Relaxed structures: LuAlO3

In LuAlO3, every Al atom was replaced by Ga, In or Bi. Each began in the structure of LuAlO3, and the atoms and the lattice relaxed within its symmetry.

LuAlO3 (I4/mcm), unstable to distortion according to a learned potential, relaxed in PBE (VASP):
{"group": "I4/mcm", "cell": {"a": 5.2, "c": 7.371}, "sites": [["Al", "4c", 0, 0, 0], ["Lu", "4b", 0, 0.5, 0.25], ["O", "4a", 0, 0, 0.25], ["O", "8h", 0.1827, 0.3173, 0]]}

LuInO3 (I4/mcm), unstable to distortion according to a learned potential, relaxed in PBE (VASP):
{"group": "I4/mcm", "cell": {"a": 5.783, "c": 7.968}, "sites": [["In", "4c", 0, 0, 0], ["Lu", "4b", 0, 0.5, 0.25], ["O", "4a", 0, 0, 0.25], ["O", "8h", 0.1533, 0.3467, 0]]}

LuGaO3 (I4/mcm), held on the lattice of LuAlO3, relaxed in PBE (VASP):
{"group": "I4/mcm", "cell": {"a": 5.2, "c": 7.371}, "sites": [["Ga", "4c", 0, 0, 0], ["Lu", "4b", 0, 0.5, 0.25], ["O", "4a", 0, 0, 0.25], ["O", "8h", 0.1721, 0.3279, 0]]}
